Monoclinic MgAlSc8Cd2Zn4 from first principles

MgAlSc8Cd2Zn4 was modelled from MgSc4AgZn2 (R-3m) by replacing 50% of the Mg by Li in an ordered pattern, then replacing Ag by Cd, then replacing Li by Al.

How was it computed?
Structure relaxed by r2SCAN in the program VASP. Also run on that structure: N12 (VASP). Relaxed separately: PBEsol (VASP) and the machine-learned potential MACE-MPA-0.

Computing times, on virtual CPUs of a shared Intel Xeon server
Method | k-points | One run
r2SCAN (VASP) | 7×4×4 | 5.2 min on 16 CPUs
PBEsol (VASP) | 7×4×4 | 3.7 min on 8 CPUs
N12 (VASP) | 7×4×4 | 28 min on 4 CPUs
MACE-MPA-0 | n/a | under 1 s on 1 CPU
One run is the wall time to compute the 16-atom cell from scratch, at fixed geometry with those k-points, plus any analysis of its bands, orbitals and charges, which differs between methods.

N12 is a nonseparable gradient functional of the Minnesota family, fitted to molecules and solids. The density of states is a broadened average over interpolated bands, and can be 20% or more from the value at the Fermi level itself.

Where are the atoms?
{"space_group": "P2/m (No. 10)", "abc_angstrom": [8.394, 4.83, 8.401], "angles": [90, 109.63, 90], "sites": [["Al", "1a", 0, 0, 0], ["Mg", "1e", 0.5, 0.5, 0], ["Sc", "2m", 0.121, 0, 0.3698], ["Sc", "2n", 0.3717, 0.5, 0.6224], ["Sc", "2n", 0.119, 0.5, 0.8758], ["Sc", "2m", 0.368, 0, 0.1242], ["Zn", "2m", 0.739, 0, 0.2392], ["Zn", "2n", 0.2554, 0.5, 0.2442], ["Cd", "1f", 0, 0.5, 0.5], ["Cd", "1g", 0.5, 0, 0.5]]}

What does the calculation predict?
Property | r2SCAN | PBEsol | MACE-MPA-0 | N12
Formation energy (eV/atom) | −0.345 | −0.317 | −0.307 | n/a
Volume per atom (Å³) | 20.05 | 19.47 | 20.22 | n/a
Bulk modulus (GPa) | n/a | n/a | 61 | n/a
Density of states within 0.4 eV of E_F (states/eV per atom) | 0.73 | 0.84 | n/a | 0.89

It has no band gap in r2SCAN, and the states at the Fermi level are mainly Sc d.

What is known of its stability?
At 0 K, MACE-MPA-0 finds no imaginary vibration in a supercell of 32 atoms.